Relaxed structures: BaScAuS3

In BaScAuS3, one Au atom in 6 was replaced by Zn or Ag. All runs used one cell of 36 atoms, in which the atoms and the lattice relaxed.

BaScAuS3 (Cmcm), relaxed in r2SCAN:
{"group": "Cmcm", "cell": {"a": 3.989, "b": 13.646, "c": 10.089}, "sites": [["Au", "4c", 0, 0.4489, 0.75], ["Ba", "4c", 0, 0.2573, 0.25], ["S", "4c", 0, 0.0688, 0.75], ["S", "8f", 0, 0.3715, 0.5362], ["Sc", "4a", 0, 0, 0]]}

BaScAuS3 (Cmcm), relaxed in r2SCAN+D3(BJ)+SOC:
{"group": "Cmcm", "cell": {"a": 3.958, "b": 13.531, "c": 9.991}, "sites": [["Au", "4c", 0, 0.4542, 0.75], ["Ba", "4c", 0, 0.2546, 0.25], ["S", "4c", 0, 0.0709, 0.75], ["S", "8f", 0, 0.37, 0.5379], ["Sc", "4a", 0, 0, 0]]}

BaScAuS3 (Cmcm), relaxed in HSE06:
{"group": "Cmcm", "cell": {"a": 3.982, "b": 13.621, "c": 10.063}, "sites": [["Au", "4c", 0, 0.4524, 0.75], ["Ba", "4c", 0, 0.2566, 0.25], ["S", "4c", 0, 0.0703, 0.75], ["S", "8f", 0, 0.3717, 0.5368], ["Sc", "4a", 0, 0, 0]]}

BaScAuS3 (Cmcm), relaxed in HSEsol+SOC:
{"group": "Cmcm", "cell": {"a": 3.935, "b": 13.442, "c": 9.908}, "sites": [["Au", "4c", 0, 0.4581, 0.75], ["Ba", "4c", 0, 0.2536, 0.25], ["S", "4c", 0, 0.0721, 0.75], ["S", "8f", 0, 0.3701, 0.5389], ["Sc", "4a", 0, 0, 0]]}

Zn substituting for Au in BaScAuS3 (Cmcm), 1 in 6, relaxed in r2SCAN:
{"group": "Amm2", "cell": {"a": 10.042, "b": 11.943, "c": 13.657}, "sites": [["Au", "2b", 0.5, 0, 0.7846], ["Au", "4d", 0, 0.1766, 0.3763], ["Au", "4e", 0.5, 0.1822, 0.2913], ["Ba", "2a", 0, 0, 0.5787], ["Ba", "2b", 0.5, 0, 0.0884], ["Ba", "4d", 0, 0.1685, 0.0905], ["Ba", "4e", 0.5, 0.1639, 0.5774], ["S", "2a", 0, 0, 0.2657], ["S", "2b", 0.5, 0, 0.3988], ["S", "4c", 0.1899, 0, 0.9576], ["S", "4c", 0.2873, 0, 0.7058], ["S", "4d", 0, 0.1576, 0.765], ["S", "4e", 0.5, 0.1621, 0.9099], ["S", "8f", 0.2104, 0.1654, 0.4636], ["S", "8f", 0.2901, 0.1659, 0.2039], ["Sc", "4c", 0.2495, 0, 0.3348], ["Sc", "8f", 0.2554, 0.1706, 0.8335], ["Zn", "2a", 0, 0, 0.8631]]}

Zn substituting for Au in BaScAuS3 (Cmcm), 1 in 6, relaxed in PBEsol:
{"group": "Amm2", "cell": {"a": 9.865, "b": 11.781, "c": 13.452}, "sites": [["Au", "2b", 0.5, 0, 0.7959], ["Au", "4d", 0, 0.1731, 0.37], ["Au", "4e", 0.5, 0.173, 0.2961], ["Ba", "2a", 0, 0, 0.5775], ["Ba", "2b", 0.5, 0, 0.0864], ["Ba", "4d", 0, 0.1692, 0.0875], ["Ba", "4e", 0.5, 0.1643, 0.5823], ["S", "2a", 0, 0, 0.2612], ["S", "2b", 0.5, 0, 0.4051], ["S", "4c", 0.1916, 0, 0.9585], ["S", "4c", 0.2904, 0, 0.7037], ["S", "4d", 0, 0.158, 0.7623], ["S", "4e", 0.5, 0.1653, 0.9117], ["S", "8f", 0.2091, 0.1657, 0.4651], ["S", "8f", 0.2911, 0.1663, 0.2016], ["Sc", "4c", 0.2496, 0, 0.3347], ["Sc", "8f", 0.2555, 0.171, 0.8328], ["Zn", "2a", 0, 0, 0.8623]]}

Zn substituting for Au in BaScAuS3 (Cmcm), 1 in 6, relaxed in r2SCAN+D3(BJ)+SOC:
{"group": "Amm2", "cell": {"a": 9.957, "b": 11.853, "c": 13.55}, "sites": [["Au", "2b", 0.5, 0, 0.7902], ["Au", "4d", 0, 0.1754, 0.3743], ["Au", "4e", 0.5, 0.1772, 0.2925], ["Ba", "2a", 0, 0, 0.5785], ["Ba", "2b", 0.5, 0, 0.0864], ["Ba", "4d", 0, 0.1688, 0.0894], ["Ba", "4e", 0.5, 0.164, 0.5799], ["S", "2a", 0, 0, 0.2646], ["S", "2b", 0.5, 0, 0.4012], ["S", "4c", 0.191, 0, 0.9584], ["S", "4c", 0.289, 0, 0.7044], ["S", "4d", 0, 0.1578, 0.7644], ["S", "4e", 0.5, 0.1641, 0.91], ["S", "8f", 0.21, 0.1655, 0.4646], ["S", "8f", 0.2903, 0.166, 0.2023], ["Sc", "4c", 0.2495, 0, 0.3347], ["Sc", "8f", 0.2555, 0.1709, 0.8331], ["Zn", "2a", 0, 0, 0.8635]]}

Zn substituting for Au in BaScAuS3 (Cmcm), 1 in 6, relaxed in HSE06:
{"group": "Amm2", "cell": {"a": 10.024, "b": 11.913, "c": 13.645}, "sites": [["Au", "2b", 0.5, 0, 0.7904], ["Au", "4d", 0, 0.1746, 0.3731], ["Au", "4e", 0.5, 0.1753, 0.2936], ["Ba", "2a", 0, 0, 0.5778], ["Ba", "2b", 0.5, 0, 0.087], ["Ba", "4d", 0, 0.1685, 0.089], ["Ba", "4e", 0.5, 0.1645, 0.58], ["S", "2a", 0, 0, 0.2639], ["S", "2b", 0.5, 0, 0.4028], ["S", "4c", 0.1904, 0, 0.9567], ["S", "4c", 0.2887, 0, 0.7063], ["S", "4d", 0, 0.1584, 0.7633], ["S", "4e", 0.5, 0.164, 0.9103], ["S", "8f", 0.2099, 0.1657, 0.4629], ["S", "8f", 0.2903, 0.1662, 0.2043], ["Sc", "4c", 0.2495, 0, 0.3349], ["Sc", "8f", 0.2555, 0.1708, 0.8334], ["Zn", "2a", 0, 0, 0.8613]]}

Ag substituting for Au in BaScAuS3 (Cmcm), 1 in 6, relaxed in r2SCAN:
{"group": "Amm2", "cell": {"a": 10.083, "b": 11.983, "c": 13.649}, "sites": [["Ag", "2a", 0, 0, 0.8693], ["Au", "2b", 0.5, 0, 0.7844], ["Au", "4d", 0, 0.1769, 0.3863], ["Au", "4e", 0.5, 0.158, 0.2796], ["Ba", "2a", 0, 0, 0.5875], ["Ba", "2b", 0.5, 0, 0.0702], ["Ba", "4d", 0, 0.1633, 0.0916], ["Ba", "4e", 0.5, 0.1672, 0.5784], ["S", "2a", 0, 0, 0.2696], ["S", "2b", 0.5, 0, 0.4052], ["S", "4c", 0.2087, 0, 0.9633], ["S", "4c", 0.2863, 0, 0.7063], ["S", "4d", 0, 0.1681, 0.7614], ["S", "4e", 0.5, 0.1691, 0.9008], ["S", "8f", 0.2144, 0.1655, 0.4624], ["S", "8f", 0.2853, 0.1676, 0.2059], ["Sc", "4c", 0.2504, 0, 0.3339], ["Sc", "8f", 0.2512, 0.1676, 0.8344]]}

Ag substituting for Au in BaScAuS3 (Cmcm), 1 in 6, relaxed in PBEsol:
{"group": "Amm2", "cell": {"a": 9.885, "b": 11.822, "c": 13.43}, "sites": [["Ag", "2a", 0, 0, 0.8666], ["Au", "2b", 0.5, 0, 0.7936], ["Au", "4d", 0, 0.1703, 0.3744], ["Au", "4e", 0.5, 0.1662, 0.2927], ["Ba", "2a", 0, 0, 0.5851], ["Ba", "2b", 0.5, 0, 0.0792], ["Ba", "4d", 0, 0.1655, 0.0864], ["Ba", "4e", 0.5, 0.1664, 0.5811], ["S", "2a", 0, 0, 0.2617], ["S", "2b", 0.5, 0, 0.4075], ["S", "4c", 0.2082, 0, 0.9639], ["S", "4c", 0.2891, 0, 0.7034], ["S", "4d", 0, 0.1675, 0.7583], ["S", "4e", 0.5, 0.1673, 0.9073], ["S", "8f", 0.2112, 0.1658, 0.4645], ["S", "8f", 0.2891, 0.1666, 0.2028], ["Sc", "4c", 0.2501, 0, 0.3337], ["Sc", "8f", 0.2511, 0.1678, 0.8337]]}

Ag substituting for Au in BaScAuS3 (Cmcm), 1 in 6, relaxed in r2SCAN+D3(BJ)+SOC:
{"group": "Amm2", "cell": {"a": 9.989, "b": 11.889, "c": 13.533}, "sites": [["Ag", "2a", 0, 0, 0.8685], ["Au", "2b", 0.5, 0, 0.7884], ["Au", "4d", 0, 0.1744, 0.3804], ["Au", "4e", 0.5, 0.1639, 0.2869], ["Ba", "2a", 0, 0, 0.5857], ["Ba", "2b", 0.5, 0, 0.0763], ["Ba", "4d", 0, 0.1642, 0.0886], ["Ba", "4e", 0.5, 0.1668, 0.5799], ["S", "2a", 0, 0, 0.2665], ["S", "2b", 0.5, 0, 0.4055], ["S", "4c", 0.209, 0, 0.9638], ["S", "4c", 0.2878, 0, 0.7045], ["S", "4d", 0, 0.168, 0.7598], ["S", "4e", 0.5, 0.1678, 0.9038], ["S", "8f", 0.2126, 0.1656, 0.4638], ["S", "8f", 0.2876, 0.1667, 0.2038], ["Sc", "4c", 0.2503, 0, 0.3338], ["Sc", "8f", 0.2513, 0.168, 0.8339]]}

Ag substituting for Au in BaScAuS3 (Cmcm), 1 in 6, relaxed in HSE06:
{"group": "Amm2", "cell": {"a": 10.059, "b": 11.96, "c": 13.623}, "sites": [["Ag", "2a", 0, 0, 0.8686], ["Au", "2b", 0.5, 0, 0.7873], ["Au", "4d", 0, 0.1718, 0.3822], ["Au", "4e", 0.5, 0.163, 0.2846], ["Ba", "2a", 0, 0, 0.5884], ["Ba", "2b", 0.5, 0, 0.0735], ["Ba", "4d", 0, 0.1644, 0.09], ["Ba", "4e", 0.5, 0.1667, 0.5781], ["S", "2a", 0, 0, 0.266], ["S", "2b", 0.5, 0, 0.405], ["S", "4c", 0.2093, 0, 0.9626], ["S", "4c", 0.2869, 0, 0.7064], ["S", "4d", 0, 0.1687, 0.7609], ["S", "4e", 0.5, 0.1681, 0.9032], ["S", "8f", 0.2137, 0.1658, 0.4621], ["S", "8f", 0.2863, 0.1671, 0.2058], ["Sc", "4c", 0.2501, 0, 0.3338], ["Sc", "8f", 0.2513, 0.1678, 0.8341]]}

Ag substituting for Au in BaScAuS3 (Cmcm), 1 in 6, relaxed in HSEsol+SOC:
{"group": "Amm2", "cell": {"a": 9.908, "b": 11.818, "c": 13.444}, "sites": [["Ag", "2a", 0, 0, 0.8674], ["Au", "2b", 0.5, 0, 0.792], ["Au", "4d", 0, 0.1702, 0.3764], ["Au", "4e", 0.5, 0.1656, 0.2909], ["Ba", "2a", 0, 0, 0.5862], ["Ba", "2b", 0.5, 0, 0.078], ["Ba", "4d", 0, 0.1652, 0.0872], ["Ba", "4e", 0.5, 0.1665, 0.5803], ["S", "2a", 0, 0, 0.2636], ["S", "2b", 0.5, 0, 0.4059], ["S", "4c", 0.209, 0, 0.9633], ["S", "4c", 0.2888, 0, 0.7045], ["S", "4d", 0, 0.1683, 0.7596], ["S", "4e", 0.5, 0.1674, 0.9053], ["S", "8f", 0.2117, 0.1659, 0.4636], ["S", "8f", 0.2887, 0.1666, 0.2038], ["Sc", "4c", 0.2501, 0, 0.3337], ["Sc", "8f", 0.2513, 0.168, 0.8337]]}
